Relaxed structures: Ta2WSiC4

Biaxial strain was applied to Ta2WSiC4 in the (0001) plane. Positive strain is tensile. Indices refer to the conventional cell of the ordered crystal (P3m1). The atoms and the rest of the lattice relaxed, so that the only stress is the imposed one.

Ta2WSiC4 (P3m1), +0.75% biaxial strain in the (0001) plane, relaxed in r2SCAN (VASP):
{"group": "P3m1", "cell": {"a": 3.278, "c": 11.167}, "sites": [["C", "1a", 0, 0, 0.5166], ["C", "1a", 0, 0, 0.9976], ["C", "1b", "1/3", "2/3", 0.259], ["C", "1c", "2/3", "1/3", 0.7377], ["Si", "1a", 0, 0, 0.6874], ["Ta", "1a", 0, 0, 0.1864], ["Ta", "1c", "2/3", "1/3", 0.9314], ["W", "1b", "1/3", "2/3", 0.4359]]}

Ta2WSiC4 (P3m1), +0.75% biaxial strain in the (0001) plane, relaxed in PBEsol (GPAW):
{"group": "P3m1", "cell": {"a": 3.262, "c": 11.119}, "sites": [["C", "1a", 0, 0, 0.516], ["C", "1a", 0, 0, 0.9981], ["C", "1b", "1/3", "2/3", 0.2588], ["C", "1c", "2/3", "1/3", 0.7381], ["Si", "1a", 0, 0, 0.6881], ["Ta", "1a", 0, 0, 0.1866], ["Ta", "1c", "2/3", "1/3", 0.9311], ["W", "1b", "1/3", "2/3", 0.4353]]}

Ta2WSiC4 (P3m1), +1.5% biaxial strain in the (0001) plane, relaxed in r2SCAN (VASP):
{"group": "P3m1", "cell": {"a": 3.303, "c": 11.092}, "sites": [["C", "1a", 0, 0, 0.5151], ["C", "1a", 0, 0, 0.9976], ["C", "1b", "1/3", "2/3", 0.258], ["C", "1c", "2/3", "1/3", 0.7378], ["Si", "1a", 0, 0, 0.6873], ["Ta", "1a", 0, 0, 0.1876], ["Ta", "1c", "2/3", "1/3", 0.9326], ["W", "1b", "1/3", "2/3", 0.436]]}

Ta2WSiC4 (P3m1), +1.5% biaxial strain in the (0001) plane, relaxed in PBEsol (GPAW):
{"group": "P3m1", "cell": {"a": 3.286, "c": 11.038}, "sites": [["C", "1a", 0, 0, 0.5143], ["C", "1a", 0, 0, 0.9983], ["C", "1b", "1/3", "2/3", 0.2576], ["C", "1c", "2/3", "1/3", 0.738], ["Si", "1a", 0, 0, 0.688], ["Ta", "1a", 0, 0, 0.1881], ["Ta", "1c", "2/3", "1/3", 0.9323], ["W", "1b", "1/3", "2/3", 0.4354]]}

Ta2WSiC4 (P3m1), +2.25% biaxial strain in the (0001) plane, relaxed in r2SCAN (VASP):
{"group": "P3m1", "cell": {"a": 3.327, "c": 11.011}, "sites": [["C", "1a", 0, 0, 0.5133], ["C", "1a", 0, 0, 0.9979], ["C", "1b", "1/3", "2/3", 0.2568], ["C", "1c", "2/3", "1/3", 0.7378], ["Si", "1a", 0, 0, 0.6872], ["Ta", "1a", 0, 0, 0.1891], ["Ta", "1c", "2/3", "1/3", 0.9338], ["W", "1b", "1/3", "2/3", 0.436]]}

Ta2WSiC4 (P3m1), +2.25% biaxial strain in the (0001) plane, relaxed in PBEsol (GPAW):
{"group": "P3m1", "cell": {"a": 3.31, "c": 10.95}, "sites": [["C", "1a", 0, 0, 0.5123], ["C", "1a", 0, 0, 0.9987], ["C", "1b", "1/3", "2/3", 0.2562], ["C", "1c", "2/3", "1/3", 0.738], ["Si", "1a", 0, 0, 0.6879], ["Ta", "1a", 0, 0, 0.1899], ["Ta", "1c", "2/3", "1/3", 0.9336], ["W", "1b", "1/3", "2/3", 0.4354]]}

Ta2WSiC4 (P3m1), +2.25% biaxial strain in the (0001) plane, other dimensions held, relaxed in r2SCAN (VASP):
{"group": "P3m1", "cell": {"a": 3.327, "c": 11.238}, "sites": [["C", "1a", 0, 0, 0.5144], ["C", "1a", 0, 0, 0.998], ["C", "1b", "1/3", "2/3", 0.2583], ["C", "1c", "2/3", "1/3", 0.7385], ["Si", "1a", 0, 0, 0.6868], ["Ta", "1a", 0, 0, 0.1876], ["Ta", "1c", "2/3", "1/3", 0.9331], ["W", "1b", "1/3", "2/3", 0.4354]]}

Ta2WSiC4 (P3m1), +2.25% biaxial strain in the (0001) plane, other dimensions held, relaxed in PBEsol (GPAW):
{"group": "P3m1", "cell": {"a": 3.31, "c": 11.196}, "sites": [["C", "1a", 0, 0, 0.5138], ["C", "1a", 0, 0, 0.9986], ["C", "1b", "1/3", "2/3", 0.2579], ["C", "1c", "2/3", "1/3", 0.7389], ["Si", "1a", 0, 0, 0.6874], ["Ta", "1a", 0, 0, 0.188], ["Ta", "1c", "2/3", "1/3", 0.9327], ["W", "1b", "1/3", "2/3", 0.4347]]}
